Relaxed structures: ScGa2AlO6

In ScGa2AlO6, every Sc atom was replaced by Y, In or Lu. Each began in the structure of ScGa2AlO6, and the atoms and the lattice relaxed within its symmetry.

YGa2AlO6 (R3), relaxed in PBE (VASP):
{"group": "R3", "cell": {"a": 5.212, "c": 13.509}, "sites": [["Al", "3a", 0, 0, 0.6469], ["Ga", "3a", 0, 0, 0.1488], ["Ga", "3a", 0, 0, 0.8567], ["O", "9b", 0.0011, 0.64, 0.9111], ["O", "9b", 0.0278, 0.4192, 0.4128], ["Y", "3a", 0, 0, 0.3758]]}

LuGa2AlO6 (R3), relaxed in PBE (VASP):
{"group": "R3", "cell": {"a": 5.168, "c": 13.577}, "sites": [["Al", "3a", 0, 0, 0.6474], ["Ga", "3a", 0, 0, 0.1467], ["Ga", "3a", 0, 0, 0.8568], ["Lu", "3a", 0, 0, 0.3664], ["O", "9b", 0.0051, 0.6445, 0.9135], ["O", "9b", 0.0296, 0.4064, 0.4141]]}

LuGa2AlO6 (R3), held on the lattice of ScGa2AlO6, relaxed in PBE (VASP):
{"group": "R3", "cell": {"a": 5.093, "c": 13.583}, "sites": [["Al", "3a", 0, 0, 0.6477], ["Ga", "3a", 0, 0, 0.1482], ["Ga", "3a", 0, 0, 0.8566], ["Lu", "3a", 0, 0, 0.3669], ["O", "9b", 0.0049, 0.6442, 0.9132], ["O", "9b", 0.0283, 0.4079, 0.4137]]}
